Relaxed structures: Zr3O

In Zr3O, one Zr atom in 18 was replaced by Cr, Co or Ni. All runs used one cell of 24 atoms, in which the atoms and the lattice relaxed.

Cr substituting for Zr in Zr3O (P6322), 1 in 18, spin-polarized, relaxed in r2SCAN:
24
Lattice="5.6678 0.0011 5.1817 -2.8353 4.8492 5.1841 -2.8322 -4.8415 5.1789" pbc="T T T"
Zr -0.934 -1.683 5.195
Zr 1.95 -0.006 5.16
Zr -0.936 1.686 5.168
O -2.803 -1.655 6.464
O 2.836 -1.626 6.479
O 0.055 3.166 6.513
Zr -1.867 3.234 7.708
Zr -1.874 -3.206 7.802
Zr 0.955 -1.633 7.763
Zr -1.966 -0.011 7.808
Zr 3.72 0.004 7.787
Zr 0.967 1.641 7.833
O -2.795 1.677 9.018
O 0.016 -3.202 9.068
O 2.857 1.656 9.103
Zr 1.885 -3.218 10.336
Cr -3.863 0.013 10.332
Zr -0.987 1.655 10.35
Zr -0.98 -1.64 10.376
Zr 1.96 0.014 10.397
Zr 1.878 3.238 10.392
Zr 0.961 -1.641 12.914
Zr -1.981 0.023 12.905
Zr 0.953 1.636 12.98

Cr substituting for Zr in Zr3O (P6322), 1 in 18, spin-polarized, relaxed in PBEsol:
24
Lattice="5.5838 0.0427 5.1292 -2.7909 4.7964 5.1678 -2.7989 -4.7251 5.097" pbc="T T T"
Zr -0.929 -1.642 5.143
Zr 1.887 0.027 5.12
Zr -0.933 1.705 5.116
O -2.787 -1.58 6.391
O 2.789 -1.561 6.413
O -0.025 3.285 6.377
Zr -1.847 -3.131 7.672
Zr 0.935 -1.532 7.694
Zr -1.927 0.035 7.715
Zr 3.659 0.06 7.713
Zr 0.936 1.698 7.727
Zr -1.863 3.225 7.663
O -0.01 -3.092 8.967
O -2.799 1.587 9.029
O 2.792 1.702 9.006
Zr 1.854 -3.111 10.221
Zr -0.968 -1.538 10.254
Cr -3.575 0.071 10.254
Zr 1.915 0.088 10.274
Zr -0.959 1.683 10.273
Zr 1.858 3.267 10.318
Zr 0.947 -1.495 12.797
Zr -1.961 0.121 12.783
Zr 0.93 1.668 12.899

Co substituting for Zr in Zr3O (P6322), 1 in 18, spin-polarized, relaxed in r2SCAN:
24
Lattice="5.6626 -0.0184 5.1668 -2.8305 4.8615 5.1488 -2.8241 -4.8872 5.1762" pbc="T T T"
Zr 1.954 -0.027 5.136
Zr -0.91 -1.744 5.163
Zr -0.904 1.712 5.156
O -2.786 -1.673 6.449
O 2.856 -1.658 6.47
O 0.145 3.116 6.53
Zr -1.803 3.238 7.645
Zr -1.823 -3.26 7.735
Zr 0.993 -1.676 7.747
Zr -1.949 -0.029 7.794
Zr 3.76 -0.019 7.756
Zr 1.029 1.6 7.792
O -2.701 1.72 8.915
O 0.029 -3.254 9.034
O 2.886 1.607 9.078
Zr 1.874 -3.258 10.334
Zr -0.967 -1.69 10.33
Co -4.54 -0.018 10.302
Zr -0.979 1.632 10.321
Zr 1.875 3.206 10.328
Zr 1.996 -0.022 10.376
Zr 1.014 -1.667 12.942
Zr -1.937 -0.034 12.862
Zr 0.995 1.604 12.945

Co substituting for Zr in Zr3O (P6322), 1 in 18, spin-polarized, relaxed in PBEsol:
24
Lattice="5.5819 -0.0255 5.1162 -2.7905 4.8074 5.0917 -2.7849 -4.8487 5.1334" pbc="T T T"
Zr -0.904 -1.748 5.111
Zr 1.913 -0.033 5.087
Zr -0.896 1.698 5.113
O -2.751 -1.659 6.391
O 2.813 -1.65 6.411
O 0.154 3.086 6.455
Zr -1.795 -3.253 7.644
Zr -1.754 3.2 7.567
Zr 0.983 -1.668 7.684
Zr -1.908 -0.04 7.717
Zr 3.726 -0.038 7.685
Zr 1.035 1.562 7.7
O -2.654 1.688 8.826
O 0.022 -3.241 8.947
O 2.848 1.569 8.989
Zr -0.955 -1.688 10.216
Co -4.578 -0.036 10.201
Zr -0.964 1.599 10.227
Zr 1.845 3.17 10.212
Zr 1.843 -3.252 10.253
Zr 1.963 -0.037 10.276
Zr -1.901 -0.045 12.733
Zr 1.011 -1.654 12.848
Zr 0.995 1.567 12.814

Co substituting for Zr in Zr3O (P6322), 1 in 18, spin-polarized, relaxed in HSE06:
24
Lattice="5.6459 -0.0223 5.1614 -2.8229 4.8491 5.1404 -2.8136 -4.8776 5.1721" pbc="T T T"
Zr 1.948 -0.03 5.124
Zr -0.903 1.694 5.15
Zr -0.911 -1.731 5.154
O -2.774 -1.674 6.44
O 2.848 -1.654 6.46
O 0.141 3.097 6.527
Zr -1.8 3.222 7.643
Zr -1.814 -3.249 7.737
Zr 0.99 -1.68 7.735
Zr 3.745 -0.019 7.745
Zr -1.946 -0.034 7.782
Zr 1.022 1.596 7.79
O -2.7 1.71 8.899
O 0.034 -3.247 9.026
O 2.876 1.601 9.067
Zr 1.864 -3.246 10.317
Zr -0.967 -1.693 10.324
Co -4.467 -0.017 10.296
Zr -0.985 1.63 10.303
Zr 1.865 3.189 10.319
Zr 1.987 -0.026 10.369
Zr 1.013 -1.681 12.915
Zr -1.928 -0.041 12.854
Zr 0.989 1.599 12.92

Ni substituting for Zr in Zr3O (P6322), 1 in 18, relaxed in r2SCAN:
24
Lattice="5.6724 -0.0286 5.1615 -2.8351 4.8439 5.1336 -2.8302 -4.8928 5.1818" pbc="T T T"
Zr 1.966 -0.038 5.119
Zr -0.899 1.703 5.146
Zr -0.905 -1.767 5.166
O -2.785 -1.697 6.444
O 2.857 -1.668 6.466
O 0.153 3.086 6.52
Zr -1.796 3.215 7.646
Zr -1.823 -3.278 7.744
Zr 0.994 -1.684 7.74
Zr -1.959 -0.057 7.803
Zr 3.762 -0.035 7.754
Zr 1.037 1.582 7.791
O -2.707 1.698 8.894
O 0.033 -3.261 9.03
O 2.896 1.599 9.072
Zr 1.876 -3.28 10.328
Zr -0.955 -1.714 10.331
Ni -4.632 -0.047 10.296
Zr -0.97 1.61 10.298
Zr 1.871 3.189 10.311
Zr 2.013 -0.039 10.377
Zr -1.961 -0.05 12.824
Zr 1.023 -1.687 12.927
Zr 1.007 1.574 12.911

Ni substituting for Zr in Zr3O (P6322), 1 in 18, relaxed in PBEsol:
24
Lattice="5.5944 -0.0279 5.1215 -2.7951 4.7939 5.0932 -2.7892 -4.8395 5.1389" pbc="T T T"
Zr -0.898 -1.745 5.12
Zr 1.927 -0.036 5.089
Zr -0.891 1.686 5.113
O -2.746 -1.672 6.393
O 2.818 -1.652 6.415
O 0.148 3.067 6.467
Zr -1.769 3.19 7.575
Zr -1.795 -3.247 7.67
Zr 0.979 -1.663 7.685
Zr -1.923 -0.052 7.73
Zr 3.72 -0.037 7.696
Zr 1.027 1.559 7.727
O -2.67 1.68 8.823
O 0.028 -3.23 8.96
O 2.859 1.576 9.002
Zr -0.949 -1.682 10.239
Ni -4.51 -0.047 10.197
Zr -0.963 1.588 10.221
Zr 1.846 3.157 10.23
Zr 1.845 -3.244 10.251
Zr 1.971 -0.039 10.29
Zr -1.916 -0.046 12.733
Zr 1.011 -1.665 12.832
Zr 0.987 1.56 12.814

Ni substituting for Zr in Zr3O (P6322), 1 in 18, relaxed in HSE06:
24
Lattice="5.6559 -0.0284 5.1525 -2.8245 4.8226 5.1221 -2.8225 -4.8761 5.1732" pbc="T T T"
Zr 1.965 -0.039 5.101
Zr -0.891 1.682 5.131
Zr -0.901 -1.755 5.16
O -2.773 -1.698 6.43
O 2.847 -1.66 6.453
O 0.148 3.065 6.509
Zr -1.797 3.2 7.639
Zr -1.813 -3.261 7.741
Zr 0.993 -1.679 7.726
Zr 3.743 -0.031 7.738
Zr -1.956 -0.059 7.789
Zr 1.028 1.579 7.786
O -2.707 1.685 8.874
O 0.042 -3.246 9.016
O 2.888 1.596 9.052
Zr 1.876 -3.278 10.307
Zr -0.951 -1.717 10.318
Ni -4.609 -0.054 10.285
Zr -0.966 1.608 10.272
Zr 1.87 3.179 10.292
Zr 2.012 -0.041 10.361
Zr -1.958 -0.056 12.798
Zr 1.025 -1.697 12.891
Zr 1.006 1.571 12.876
